Monoclinic MgCu2SnSe3Te from first principles

MgCu2SnSe3Te was modelled from MgCu2SiSe3Te (Cm) by replacing Si by Sn.

Method
Our DFT code relaxed the cell in r2SCAN, with our DFT code's soft PAW datasets, plane waves to 500 eV, Gaussian smearing of 0.02 eV. A copy was also relaxed with the hybrid HSE06 (our DFT code) and PBEsol (our DFT code).

Computing times, on virtual CPUs of a shared AMD EPYC server
Method | k-points | One run
r2SCAN (our DFT code) | 5×5×5 | 2 min on 1 CPU
PBEsol (our DFT code) | 5×5×5 | 83 s on 1 CPU
r2SCAN+D3(BJ) (GPAW) | 5×5×5 | not given
HSE06 (our DFT code) | 3×3×3 | 2.5 min on 1 CPU
HSEsol+SOC (our DFT code) | 3×3×3 | 3.8 min on 8 CPUs
One run is the wall time to compute the 8-atom cell from scratch, at fixed geometry with those k-points, plus any analysis of its bands, orbitals and charges, which differs between methods. Semilocal runs correct the energies, forces and stresses of HSE06 (our DFT code) and HSEsol+SOC (our DFT code) for a coarse k-mesh, and a single run's time leaves them out.

Spin-orbit coupling is left out of the properties listed below, though the crystal holds Te. The HSE06 k-mesh is coarse, which can put its gap about 0.05 eV off.

Properties
Property | r2SCAN | HSE06 | PBEsol
Band gap (eV) | 0.21 | 0.95 | 0.00
Formation energy (eV/atom) | −0.547 | −0.596 | −0.424
Volume per atom (Å³) | 25.42 | 25.70 | 24.94
Bulk modulus (GPa) | n/a | n/a | 57
Harmonic-mean electron mass (m_e) | n/a | 0.125 | n/a
Harmonic-mean hole mass (m_e) | n/a | 0.30 | n/a

The r2SCAN gap is so narrow that the bands may be crossed or inverted.

Stability
At 0 K, r2SCAN finds no imaginary vibration at the zone centre.

Structure
The crystal is monoclinic (Cm). Its primitive cell in JSON:
{"lattice_angstrom": [[4.1846, -4.1709, -0.0144], [4.1846, 4.1709, -0.0144], [-4.1242, 0.0, 5.8396]], "species": ["Mg", "Sn", "Cu", "Cu", "Se", "Se", "Se", "Te"], "fractional": [[0.4961, 0.4961, 0.4684], [0.9817, 0.9817, 0.4836], [0.7609, 0.2352, 0.9977], [0.2352, 0.7609, 0.9977], [0.874, 0.874, 0.7576], [0.1006, 0.6075, 0.2111], [0.6075, 0.1006, 0.2111], [0.3857, 0.3857, 0.7687]]}